Relaxed structures: Si4C3Ge

In Si4C3Ge, every Si atom was replaced by Sn or Pb. Each began in the structure of Si4C3Ge, and the atoms and the lattice relaxed within its symmetry.

Si4C3Ge (P3m1), unstable to distortion according to a learned potential, relaxed in rev-vdW-DF2 (VASP):
{"group": "P3m1", "cell": {"a": 3.046, "c": 13.277}, "sites": [["C", "1b", "1/3", "2/3", 0.0582], ["C", "1b", "1/3", "2/3", 0.4402], ["C", "1c", "2/3", "1/3", 0.2488], ["Ge", "1a", 0, 0, 0.8204], ["Si", "1a", 0, 0, 0.0092], ["Si", "1b", "1/3", "2/3", 0.2003], ["Si", "1b", "1/3", "2/3", 0.5833], ["Si", "1c", "2/3", "1/3", 0.3915]]}

Pb4C3Ge (P3m1), unstable to distortion according to a learned potential, relaxed in rev-vdW-DF2 (VASP):
{"group": "P3m1", "cell": {"a": 3.877, "c": 13.528}, "sites": [["C", "1b", "1/3", "2/3", 0.0248], ["C", "1b", "1/3", "2/3", 0.479], ["C", "1c", "2/3", "1/3", 0.25], ["Ge", "1a", 0, 0, 0.7594], ["Pb", "1a", 0, 0, 0.9711], ["Pb", "1b", "1/3", "2/3", 0.1971], ["Pb", "1b", "1/3", "2/3", 0.6477], ["Pb", "1c", "2/3", "1/3", 0.4229]]}
